Relaxed structures: K2Te

In K2Te, every K atom was replaced by Li or Rb. Each began in the structure of K2Te, and the atoms and the lattice relaxed within its symmetry.

K2Te (Fm-3m), relaxed in WC (ABINIT):
{"group": "Fm-3m", "cell": {"a": 8.119}, "sites": [["K", "8c", 0.25, 0.25, 0.25], ["Te", "4a", 0, 0, 0]]}

K2Te (Fm-3m), relaxed in rSCAN (GPAW):
{"group": "Fm-3m", "cell": {"a": 8.176}, "sites": [["K", "8c", 0.25, 0.25, 0.25], ["Te", "4a", 0, 0, 0]]}

Li2Te (Fm-3m), relaxed in r2SCAN (VASP):
{"group": "Fm-3m", "cell": {"a": 6.5}, "sites": [["Li", "8c", 0.25, 0.25, 0.25], ["Te", "4a", 0, 0, 0]]}

Rb2Te (Fm-3m), relaxed in WC (ABINIT):
{"group": "Fm-3m", "cell": {"a": 8.475}, "sites": [["Rb", "8c", 0.25, 0.25, 0.25], ["Te", "4a", 0, 0, 0]]}

Rb2Te (Fm-3m), held on the lattice of K2Te, relaxed in r2SCAN (VASP):
{"group": "Fm-3m", "cell": {"a": 8.184}, "sites": [["Rb", "8c", 0.25, 0.25, 0.25], ["Te", "4a", 0, 0, 0]]}

Rb2Te (Fm-3m), held on the lattice of K2Te, relaxed in WC (ABINIT):
{"group": "Fm-3m", "cell": {"a": 8.118}, "sites": [["Rb", "8c", 0.25, 0.25, 0.25], ["Te", "4a", 0, 0, 0]]}

Rb2Te (Fm-3m), held on the lattice of K2Te, relaxed in rSCAN (GPAW):
{"group": "Fm-3m", "cell": {"a": 8.176}, "sites": [["Rb", "8c", 0.25, 0.25, 0.25], ["Te", "4a", 0, 0, 0]]}
